Crystal record: Ti5WPt4 (P4/mmm)

Ti5WPt4 was derived from Ti5WRu4 (P4/mmm) by replacing Ru by Pt.

Method
Structure relaxed by PBEsol in the program VASP. Relaxed separately: the machine-learned potential MACE-MPA-0.

Computing times, on virtual CPUs of a shared Intel Xeon server
Method | k-points | One run
PBEsol (VASP) | 11×11×2 | 2.7 min on 2 CPUs
r2SCAN (VASP) | 11×11×2 | 9.9 min on 2 CPUs
MACE-MPA-0 | n/a | under 1 s on 1 CPU
One run is the wall time to compute the 10-atom cell from scratch, at fixed geometry with those k-points, plus any analysis of its bands, orbitals and charges, which differs between methods.

A machine-learned potential finds that this structure, once disturbed, distorts and gains at least 33 meV per atom. The density of states is a broadened average over interpolated bands, and can be 20% or more from the value at the Fermi level itself.

Properties
Formation energy (eV/atom): PBEsol gives −0.712, MACE-MPA-0 gives −0.722
Volume per atom (Å³): PBEsol gives 15.36, MACE-MPA-0 gives 15.92
Bulk modulus (GPa): MACE-MPA-0 gives 180
Density of states at E_F (states/eV per atom): PBEsol gives 1.08

It has no band gap in PBEsol, and the states at the Fermi level are mainly Ti d.

Stability
At 0 K, MACE-MPA-0 finds it unstable, with imaginary vibration in a supercell of 40 atoms (down to 90i cm⁻¹).

Structure
The crystal is tetragonal, P4/mmm (No. 123), with a = 3.266 Å, c = 14.407 Å. Its sites are Ti 1a (0, 0, 0), 2g (0, 0, 0.1961), 2g (0, 0, 0.4000); Pt 2h (1/2, 1/2, 0.0971), 2h (1/2, 1/2, 0.2929); W 1d (1/2, 1/2, 1/2).